Monoclinic SrCaCd2P3 from first principles

This crystal was built from Sr2Zn2P3 (C2/m) by replacing Zn by Cd, then replacing 50% of the Sr by Ca in an ordered pattern.

VASP relaxed the cell in HSE06, with PBE PAW potentials (P, Ca_sv, Sr_sv, Cd), a 450 eV cutoff, Gaussian smearing of 0.02 eV, 25% exact exchange screened at 0.2 1/Å, and energies, forces and stresses corrected to twice the k-points along each axis by r2SCAN's change. A copy was also relaxed with r2SCAN (VASP).

Computing times, on virtual CPUs of a shared Intel Xeon server
Method | k-points | One run
HSE06 (VASP) | 3×3×3 | 12 min on 16 CPUs
r2SCAN (VASP) | 6×6×6 | 3.5 min on 12 CPUs
MGGAC (VASP) | 6×6×6 | 7.6 min on 6 CPUs
B1WC (VASP) | 3×3×3 | 6.8 min on 16 CPUs
One run is the wall time to compute the 14-atom cell from scratch, at fixed geometry with those k-points, plus any analysis of its bands, orbitals and charges, which differs between methods. Semilocal runs correct the energies, forces and stresses of HSE06 (VASP) for a coarse k-mesh, and a single run's time leaves them out.

The formation energy's elemental references include orthorhombic P. The HSE06 k-mesh is coarse, which can put its gap about 0.1 eV off.

data_SrCaCd2P3
_symmetry_space_group_name_H-M 'Cm'
_symmetry_Int_Tables_number 8
_cell_length_a 15.966
_cell_length_b 4.304
_cell_length_c 11.906
_cell_angle_alpha 90
_cell_angle_beta 126.46
_cell_angle_gamma 90
loop_
_atom_site_label
_atom_site_fract_x
_atom_site_fract_y
_atom_site_fract_z
P1 0.8726 0 0.0317
P2 0.1274 0 0.9746
P3 0.6579 0 0.3157
P4 0.3425 0 0.6885
P5 0.5708 0 0.601
P6 0.4217 0 0.3812
Cd1 0.9073 0 0.8437
Cd2 0.0947 0 0.1629
Cd3 0.5467 0 0.8156
Cd4 0.4539 0 0.1866
Sr1 0.8894 0 0.5398
Ca1 0.1157 0 0.4609
Ca2 0.7709 0 0.1708
Sr2 0.2284 0 0.827

Property | HSE06 | r2SCAN
Band gap (eV) | 1.18 | 0.79
Formation energy (eV/atom) | −0.779 | −0.852
Volume per atom (Å³) | 23.51 | 23.51

Local-orbital PBEsol+D3(BJ) in the program SIESTA disagrees on the band gap, giving 0.41 eV. PBEsol in the program VASP disagrees on the band gap, giving 0.46 eV.

At 0 K, the machine-learned potential PET-OMAD-S finds no imaginary vibration in a supercell of 28 atoms. Its HSE06 energy of mixing from Sr2Cd2P3 and Ca2Cd2P3 in the C2/m structure is +6 meV/atom.